Crystal record: TiMoPtCu (Pmmm)

TiMoPtCu was modelled from TiRuPtCu (Pmmm) by replacing Ru by Mo.

Structure relaxed by r2SCAN in our DFT code. Relaxed separately: PBEsol (our DFT code).

Computing times, on virtual CPUs of a shared AMD EPYC server
Method | k-points | One run
r2SCAN (our DFT code) | 10×9×9 | 49 s on 1 CPU
PBEsol (our DFT code) | 10×9×9 | 22 s on 1 CPU
r2SCAN+rVV10 (VASP) | 10×9×9 | not given
SCAN+rVV10 (VASP) | 10×9×9 | not given
HSE06 (our DFT code) | 8×7×7 | 59 s on 2 CPUs
One run is the wall time to compute the 4-atom cell from scratch, at fixed geometry with those k-points, plus any analysis of its bands, orbitals and charges, which differs between methods.

The plasma energy is the unscreened one, from the bands' slopes on the Fermi surface, which was sampled on a fine grid of its own, and not on the k-mesh. It is not the plasmon's energy, which is shifted by transitions between bands. Among metals that have been measured, Drude fits to optical data mostly come within 10% of such values for simple and noble metals. They are up to about 40% lower for transition metals and their compounds, and lower still for strongly correlated ones. The mean over directions is a root mean square. Spin-orbit coupling can matter with Pt: in tests on metals with 5d elements, it lowered the plasma energy by 5% typically and 17% at most. The resistivity is only the part that phonons cause in a perfect, ordered crystal, by the Boltzmann equation with harmonic phonons and no thermal expansion. In tests, half of 74 compounds measured 1.1 to 2 times r2SCAN's value, or 1.2 to 2.1 times PBEsol's, in part from their defects. A quarter measured more, carbides often several times as much, and a few about a third less than was computed. Spin-orbit coupling is left out, and can matter with Pt: in tests with Ta, W, Re, Ir and Pt, leaving it out put the resistivity 4 to 36% low. The mean over directions is the inverse of the mean conductivity, and is near a polycrystal's value.

{"space_group": "Pmmm (No. 47)", "abc_angstrom": [3.71, 3.889, 3.988], "angles": [90, 90, 90], "sites": [["Ti", "1a", 0, 0, 0], ["Cu", "1g", 0, 0.5, 0.5], ["Mo", "1f", 0.5, 0.5, 0], ["Pt", "1d", 0.5, 0, 0.5]]}

At 0 K, r2SCAN finds no imaginary vibration in a supercell of 192 atoms.

Method | Formation energy (eV/atom) | Volume per atom (Å³) | Resistivity from phonons at 300 K (mean over directions), in μΩ cm | Drude plasma energy (mean over directions), in eV
r2SCAN | −0.325 | 14.39 | 16.7 | 5.51
PBEsol | −0.316 | 14.12 | 17.2 | 5.54

It has no band gap in r2SCAN. It has none in HSE06 either.